Tetragonal SrPbZrHfO6 from first principles

SrPbZrHfO6 was built from Sr2ZrTiO6 (Cm; itself made from BaTiO3 by substitution) by replacing Ti by Hf, then relaxing it anew from a structure of space group I4/m, then replacing 50% of the Sr by Pb in an ordered pattern.

Method
We optimised the atoms and lattice with plane-wave PBEsol in Quantum ESPRESSO, keeping the symmetry. We then ran the hybrid HSE06@PBE (GPAW) and mBJ (VASP) on the result. For comparison we relaxed it with the machine-learned potential SevenNet-0.

Computing times, on virtual CPUs of a shared server
Method | k-points | One run
PBEsol (Quantum ESPRESSO) | 6×6×6 | 2.1 min on 8 CPUs
mBJ (VASP) | 6×6×6 | not given
HSE06@PBE (GPAW) | 3×3×3 | not given
SevenNet-0 | n/a | under 1 s on 1 CPU
One run is the wall time to compute the 10-atom cell from scratch, at fixed geometry with those k-points, plus any analysis of its bands, orbitals and charges, which differs between methods.

The HSE06@PBE k-mesh misses a band edge, which was reached by a step of 0.68 eV along the PBEsol bands. Spin-orbit coupling is left out of the properties listed below, though the crystal holds Pb.

Properties
Method | Band gap (eV) | Formation energy (eV/atom) | Volume per atom (Å³)
PBEsol | 3.39 | −2.992 | 13.65
HSE06@PBE | 4.76 | n/a | n/a
SevenNet-0 | n/a | −2.939 | 14.27
mBJ | 4.49 | n/a | n/a

In PBEsol the gap is nearly direct; the valence edge is mainly O p and Pb s.

Stability
At 0 K, SevenNet-0 finds it unstable, with imaginary vibration at the zone centre (down to 89i cm⁻¹).

Structure
The crystal is tetragonal (I-4). Its primitive cell in extended XYZ format, in Å:
10
Lattice="-2.867 2.867 4.1524 2.867 -2.867 4.1524 2.867 2.867 -4.1524" pbc="T T T"
O 0 0 6.238
O 0 0 2.067
O 1.761 -1.119 4.185
O 1.106 3.986 0.033
O 1.119 1.761 4.119
O 1.748 1.106 -0.033
Hf 0 0 0
Pb 2.867 0 2.076
Sr 0 2.867 2.076
Zr 0 0 4.152

Sr has 8 O at 2.58 to 2.87 Å.